Computed properties of Li3AuZn (C2/c)

Li3AuZn was modelled from Pd3AuZn (C2/c) by replacing Pd by Li.

How was it computed?
r2SCAN: meta-GGA DFT (our DFT code), gave the structure
HSE06: hybrid DFT (our DFT code), relaxed for itself
PBEsol: plane-wave DFT (our DFT code), relaxed for itself
PET-OMat-S: machine-learned potential, relaxed for itself

Computing times, on virtual CPUs of a shared Intel Xeon server
Method | k-points | One run
r2SCAN (our DFT code) | 7×7×7 | 2.1 min on 1 CPU
r2SCAN (VASP) | 7×7×7 | not given
PBEsol (our DFT code) | 7×7×7 | 99 s on 1 CPU
r2SCAN (our DFT code, second run) | 7×7×7 | 76 s on 1 CPU
HSE06 (our DFT code) | 7×7×7 | 80 s on 8 CPUs
PET-OMat-S | n/a | under 1 s on 1 CPU
One run is the wall time to compute the 10-atom cell from scratch, at fixed geometry with those k-points, plus any analysis of its bands, orbitals and charges, which differs between methods.

HSE06 tends to make a metal's bands too wide and its moments too large, so a GGA is often nearer to measurement. The density of states is a broadened average over interpolated bands, and can be 20% or more from the value at the Fermi level itself.

Where are the atoms?
The crystal is monoclinic (C2/c). Its primitive cell in JSON:
{"lattice_angstrom": [[2.4111, -6.9376, -0.1408], [2.4111, 6.9376, -0.1408], [-1.6046, 0.0, 4.5585]], "species": ["Zn", "Zn", "Li", "Li", "Li", "Li", "Li", "Li", "Au", "Au"], "fractional": [[0.346, 0.654, 0.25], [0.654, 0.346, 0.75], [0.9475, 0.0525, 0.25], [0.0525, 0.9475, 0.75], [0.7509, 0.2491, 0.25], [0.2491, 0.7509, 0.75], [0.5554, 0.4446, 0.25], [0.4446, 0.5554, 0.75], [0.1465, 0.8535, 0.25], [0.8535, 0.1465, 0.75]]}

What does the calculation predict?
Method | Formation energy (eV/atom) | Volume per atom (Å³) | Bulk modulus (GPa) | Density of states at E_F (states/eV per atom)
r2SCAN | −0.345 | 14.94 | n/a | 0.30
HSE06 | −0.332 | 15.28 | n/a | 0.28
PBEsol | −0.333 | 14.64 | n/a | 0.31
PET-OMat-S | −0.367 | 15.31 | 39 | n/a

It has no band gap in r2SCAN. It has none in HSE06 either.

What is known of its stability?
At 0 K, PET-OMat-S finds no imaginary vibration in a supercell of 80 atoms.